Ti3VC2N2 (Cmmm)

Ti3VC2N2 was modelled from Ti3NbC2N2 (Cmmm; itself made from TiN by substitution) by replacing Nb by V.

r2SCAN: meta-GGA DFT (our DFT code), gave the structure
HSE06: hybrid DFT (our DFT code), at the r2SCAN geometry
PBEsol: plane-wave DFT (our DFT code), relaxed for itself

Computing times, on virtual CPUs of a shared AMD EPYC server
Method | k-points | One run
r2SCAN (our DFT code) | 7×7×11 | 39 s on 1 CPU
PBEsol (our DFT code) | 7×7×11 | 30 s on 1 CPU
r2SCAN+SOC (our DFT code) | 7×7×11 | 78 s on 2 CPUs
r2SCAN-L (VASP) | 7×7×11 | not given
HSE06 (our DFT code) | 6×6×9 | 82 s on 2 CPUs
HISS (our DFT code) | 6×6×9 | 1.9 min on 2 CPUs
One run is the wall time to compute the 8-atom cell from scratch, at fixed geometry with those k-points, plus any analysis of its bands, orbitals and charges, which differs between methods.

The formation energy's elemental references include diamond-cubic C. The resistivity is only the part that phonons cause in a perfect, ordered crystal, by the Boltzmann equation with harmonic phonons and no thermal expansion. In tests, half of 74 compounds measured 1.1 to 2 times r2SCAN's value, or 1.2 to 2.1 times PBEsol's, in part from their defects. A quarter measured more, carbides often several times as much, and a few about a third less than was computed. The mean over directions is the inverse of the mean conductivity, and is near a polycrystal's value. HSE06 tends to make a metal's bands too wide and its moments too large, so a GGA is often nearer to measurement. The density of states is a broadened average over interpolated bands, and can be 20% or more from the value at the Fermi level itself.

The crystal is orthorhombic (Cmmm). Its primitive cell in extended XYZ format, in Å:
8
Lattice="2.9858 -4.2568 0 2.9858 4.2568 0 0 0 2.9858" pbc="T T T"
C 1.461 0 1.493
C 4.511 0 1.493
N 2.986 2.131 0
N 2.986 -2.131 0
Ti 2.986 0 0
Ti 1.493 2.128 1.493
Ti 1.493 -2.128 1.493
V 0 0 0

Property | r2SCAN | HSE06 | PBEsol
Formation energy (eV/atom) | −1.388 | n/a | −1.331
Volume per atom (Å³) | 9.49 | n/a | 9.29
Resistivity from phonons at 300 K (mean over directions), in μΩ cm | 28.2 | n/a | 22.9
Bulk modulus (GPa) | n/a | n/a | 299
Density of states at E_F (states/eV per atom) | 0.44 | 0.36 | 0.44

It has no band gap in r2SCAN, and the states at the Fermi level are mainly Ti d and V d. It has none in HSE06 or HISS either.

At 0 K, r2SCAN finds no imaginary vibration in a supercell of 128 atoms.